Monoclinic V2Cr2TlO10 from first principles

The starting structure is that of V4TlO10 (C2/m), with the V on one of its sites replaced by Cr.

Method
VASP relaxed the atoms and the lattice in PBE+U, with PBE PAW potentials (O, V_pv, Cr_pv, Tl_d), a 520 eV cutoff, Gaussian smearing of 0.05 eV, U = 3.25 eV on V d, U = 3.7 eV on Cr d and 7×7×2 k-points along the computed cell's own vectors. r2SCAN was run once at that geometry, with no U, from the same starting spins. Its potential for Cr has the 3p shell in the core. The spins are collinear and spin–orbit coupling is left out, so no moment has an orbital part. An atom's moment is the part within a sphere round it, so the atoms' moments needn't add up to the cell's. In a test, such moments on V to Ni lay typically 0.2 to 0.4 μB from measured ordered moments. In a test, a search of spin orders like the one below ended with antiparallel spins for three in four known antiferromagnets, and with parallel ones for seven in eight ferromagnets.

Computing times, on virtual CPUs of a shared server
Method | k-points | Work | Runs | Total CPU time
PBE+U (VASP) | 7×7×2 | 1 cell of 15 atoms, relaxed | 9 | 5.3 h
r2SCAN (VASP) | 7×7×2 | 1 cell of 15 atoms, fixed geometry | 1 | 83 min
A total includes any relaxation, mostly from another method's geometry, and further runs for band edges, spin states, other properties or references, whose cells and meshes can differ.

In a metal, r2SCAN tends to overstate moments. The PBE+U formation energy is against the pure elements, each relaxed by the same method but with no U on V or Cr. It includes the fitted corrections of Wang et al. (2021) that the Materials Project uses: −0.687 eV for each O, −1.700 eV for each V and −1.999 eV for each Cr. In a test on known compounds, such values lay typically 0.05 eV per atom from measured enthalpies, and over 0.18 in one case of ten. It doesn't show whether the crystal is stable against other compounds.

Structure
The crystal is monoclinic, C2/m (No. 12), with a = 11.558 Å, b = 3.800 Å, c = 9.523 Å, β = 94.9°. These and the sites are of the conventional cell, and the computed one has 15 atoms.

Element | Site | Position | Spin moment in PBE+U (μB) | Spin moment in r2SCAN (μB)
O | 4i | 0.1772, 0, 0.6632 | −0.01 | −0.02
O | 4i | 0.2523, 0, 0.1315 | −0.04 | −0.03
O | 4i | 0.0782, 0, 0.9154 | −0.05 | −0.05
O | 4i | 0.6201, 0, 0.1323 | −0.03 | 0.00
O | 4i | 0.0717, 0, 0.3204 | −0.33 | −0.28
V | 4i | 0.7874, 0, 0.1677 | 0.08 | 0.12
Cr | 4i | 0.0862, 0, 0.1485 | 1.95 | 1.77
Tl | 2d | 0, 1/2, 1/2 | −0.06 | −0.04

Results
Property | Method and value
Net spin moment of the 15-atom cell | PBE+U gives 3.00 μB, r2SCAN gives 3.00 μB
Formation energy | PBE+U gives −1.967 eV/atom
Volume | PBE+U gives 13.89 Å³ per atom

In PBE+U the state given has parallel spins, and no gap or one of under 0.1 eV. Its spins started with sizes of 3 μB on V and 4 μB on Cr. The crystal was first relaxed from a start with parallel spins, and one other pattern of signs was then tried at that geometry. The first state is the one given. The other had antiparallel spins that cancel, and lay 52 meV per atom of Cr above it. An order that wasn't tried may lie lower. The relaxation kept the symmetry of the atoms and their starting spins. Any distortions of under 0.02 Å were then averaged out.